Relaxed structures: In4Ga2Te3Se3

Sheets with different numbers of layers were taken from layered In4Ga2Te3Se3, stacked as in the bulk. Each sheet stands free in vacuum, and its atoms and in-plane lattice relaxed.

In4Ga2Te3Se3 (Cm), relaxed in rVV10 (our DFT code):
{"group": "Cm", "cell": {"a": 20.796, "b": 4.181, "c": 9.717, "beta": 114.65}, "sites": [["Ga", "2a", 0.0767, 0, 0.8098], ["Ga", "2a", 0.1695, 0.5, 0.3349], ["In", "2a", 0.0049, 0, 0.9823], ["In", "2a", 0.2377, 0.5, 0.1537], ["In", "2a", 0.3351, 0, 0.658], ["In", "2a", 0.4109, 0, 0.4769], ["Se", "2a", 0.0554, 0.5, 0.6365], ["Se", "2a", 0.2106, 0, 0.9541], ["Se", "2a", 0.3838, 0.5, 0.281], ["Te", "2a", 0.0821, 0, 0.3066], ["Te", "2a", 0.2381, 0.5, 0.6377], ["Te", "2a", 0.4106, 0, 0.98]]}

In4Ga2Te3Se3 (Cm), relaxed in r2SCAN+rVV10 (our DFT code):
{"group": "Cm", "cell": {"a": 20.752, "b": 4.079, "c": 9.731, "beta": 116.35}, "sites": [["Ga", "2a", 0.0759, 0, 0.8121], ["Ga", "2a", 0.1707, 0.5, 0.333], ["In", "2a", 0.0058, 0, 0.9787], ["In", "2a", 0.2367, 0.5, 0.1567], ["In", "2a", 0.336, 0, 0.6558], ["In", "2a", 0.4098, 0, 0.4795], ["Se", "2a", 0.0539, 0.5, 0.6413], ["Se", "2a", 0.2088, 0, 0.9586], ["Se", "2a", 0.3819, 0.5, 0.2851], ["Te", "2a", 0.0838, 0, 0.3013], ["Te", "2a", 0.2397, 0.5, 0.6335], ["Te", "2a", 0.4124, 0, 0.9759]]}

A sheet of In4Ga2Te3Se3 (Cm), 1 layer, relaxed in HSE06+D3 (VASP):
12
Lattice="4.0864 0 0 -2.0432 10.6444 0 0 0 18.474" pbc="T T F"
Se 2.043 10.591 6.549
Se 2.043 3.661 6.666
Se 0 6.982 6.71
In 2.043 1.189 7.722
Ga 0 4.723 7.743
In 2.043 8.253 7.886
In 0 4.684 10.369
In 2.043 1.145 10.497
Ga 2.043 8.301 10.524
Te 0 7.136 11.751
Te 2.043 3.558 11.921
Te 2.043 10.526 11.931

A sheet of In4Ga2Te3Se3 (Cm), 1 layer, relaxed in rVV10 (our DFT code):
12
Lattice="4.1633 0 0 -2.0816 10.8077 0 0 0 18.474" pbc="T T F"
Se 2.082 10.752 6.488
Se 2.082 3.721 6.602
Se 0 7.095 6.662
In 2.082 1.208 7.699
Ga 0 4.795 7.714
In 2.082 8.383 7.886
In 0 4.749 10.375
In 2.082 1.16 10.516
Ga 2.082 8.428 10.559
Te 0 7.238 11.802
Te 2.082 3.615 11.974
Te 2.082 10.691 11.992

A sheet of In4Ga2Te3Se3 (Cm), 1 layer, relaxed in r2SCAN+D3(BJ) (our DFT code):
12
Lattice="4.0812 0 0 -2.0406 10.6086 0 0 0 18.474" pbc="T T F"
Se 2.041 10.552 6.539
Se 2.041 3.654 6.653
Se 0 6.962 6.715
In 2.041 1.185 7.724
Ga 0 4.707 7.733
In 2.041 8.229 7.912
In 0 4.659 10.345
In 2.041 1.139 10.493
Ga 2.041 8.277 10.536
Te 0 7.104 11.747
Te 2.041 3.549 11.925
Te 2.041 10.493 11.946

A sheet of In4Ga2Te3Se3 (Cm), 1 layer, relaxed in r2SCAN+rVV10 (our DFT code):
12
Lattice="4.0728 0 0 -2.0364 10.5868 0 0 0 18.474" pbc="T T F"
Se 2.036 10.53 6.536
Se 2.036 3.645 6.648
Se 0 6.95 6.713
In 2.036 1.181 7.726
Ga 0 4.697 7.732
In 2.036 8.214 7.916
In 0 4.648 10.342
In 2.036 1.138 10.493
Ga 2.036 8.261 10.538
Te 0 7.087 11.75
Te 2.036 3.543 11.927
Te 2.036 10.474 11.95

A sheet of In4Ga2Te3Se3 (Cm), 2 layers, relaxed in HSE06+D3 (VASP):
24
Lattice="4.0819 0 0 -2.0409 10.6306 0 0 0 26.9227" pbc="T T F"
Se 2.041 10.567 6.424
Se 2.041 3.656 6.545
Se 0 6.972 6.594
In 2.041 1.182 7.595
Ga 0 4.714 7.625
In 2.041 8.238 7.776
In 0 4.676 10.25
In 2.041 1.14 10.366
Ga 2.041 8.287 10.413
Te 0 7.122 11.642
Te 2.041 3.545 11.797
Te 2.041 10.517 11.804
Se 0 4.658 15.124
Se 2.041 8.359 15.232
Se 2.041 1.052 15.274
In 2.041 5.896 16.298
Ga 0 9.423 16.305
In 0 2.32 16.455
In 0 9.384 18.93
Ga 0 2.365 19.09
In 2.041 5.851 19.07
Te 2.041 1.2 20.317
Te 0 4.586 20.504
Te 2.041 8.264 20.491

A sheet of In4Ga2Te3Se3 (Cm), 2 layers, relaxed in rVV10 (our DFT code):
24
Lattice="4.1737 0 0 -2.0869 10.8327 0 0 0 26.9227" pbc="T T F"
Se 2.087 10.764 6.477
Se 2.087 3.74 6.603
Se 0 7.113 6.669
In 2.087 1.21 7.665
Ga 0 4.811 7.714
In 2.087 8.398 7.889
In 0 4.767 10.38
In 2.087 1.162 10.479
Ga 2.087 8.445 10.568
Te 0 7.257 11.821
Te 2.087 3.608 11.957
Te 2.087 10.733 11.962
Se 0 4.75 14.959
Se 2.087 1.075 15.11
Se 2.087 8.506 15.055
In 2.087 6.004 16.175
Ga 0 9.595 16.158
In 0 2.365 16.335
In 0 9.551 18.822
Ga 0 2.408 19.009
In 2.087 5.954 18.991
Te 2.087 1.213 20.244
Te 2.087 8.424 20.425
Te 0 4.668 20.455

A sheet of In4Ga2Te3Se3 (Cm), 2 layers, relaxed in r2SCAN+D3(BJ) (our DFT code):
24
Lattice="4.0834 0 0 -2.0417 10.6134 0 0 0 26.9227" pbc="T T F"
Se 2.042 10.547 6.483
Se 2.042 3.661 6.605
Se 0 6.967 6.67
In 2.042 1.183 7.655
Ga 0 4.713 7.687
In 2.042 8.23 7.87
In 0 4.666 10.3
In 2.042 1.138 10.42
Ga 2.042 8.278 10.497
Te 0 7.108 11.714
Te 2.042 3.54 11.862
Te 2.042 10.509 11.877
Se 0 4.648 15.053
Se 2.042 1.05 15.212
Se 2.042 8.342 15.154
In 2.042 5.883 16.238
Ga 0 9.403 16.226
In 0 2.317 16.41
In 0 9.356 18.839
Ga 0 2.364 19.033
In 2.042 5.836 19.004
Te 2.042 1.188 20.239
Te 2.042 8.253 20.423
Te 0 4.577 20.45

A sheet of In4Ga2Te3Se3 (Cm), 2 layers, relaxed in r2SCAN+rVV10 (our DFT code):
24
Lattice="4.0775 0 0 -2.0388 10.5963 0 0 0 26.9227" pbc="T T F"
Se 2.039 10.528 6.487
Se 2.039 3.654 6.607
Se 0 6.957 6.676
In 2.039 1.18 7.662
Ga 0 4.704 7.692
In 2.039 8.217 7.881
In 0 4.656 10.304
In 2.039 1.135 10.425
Ga 2.039 8.265 10.507
Te 0 7.093 11.727
Te 2.039 3.533 11.873
Te 2.039 10.494 11.89
Se 0 4.641 15.041
Se 2.039 8.328 15.14
Se 2.039 1.052 15.201
In 2.039 5.873 16.232
Ga 0 9.388 16.216
In 0 2.316 16.407
In 0 9.34 18.828
Ga 0 2.363 19.029
In 2.039 5.827 18.997
Te 2.039 1.185 20.235
Te 0 4.572 20.449
Te 2.039 8.241 20.418
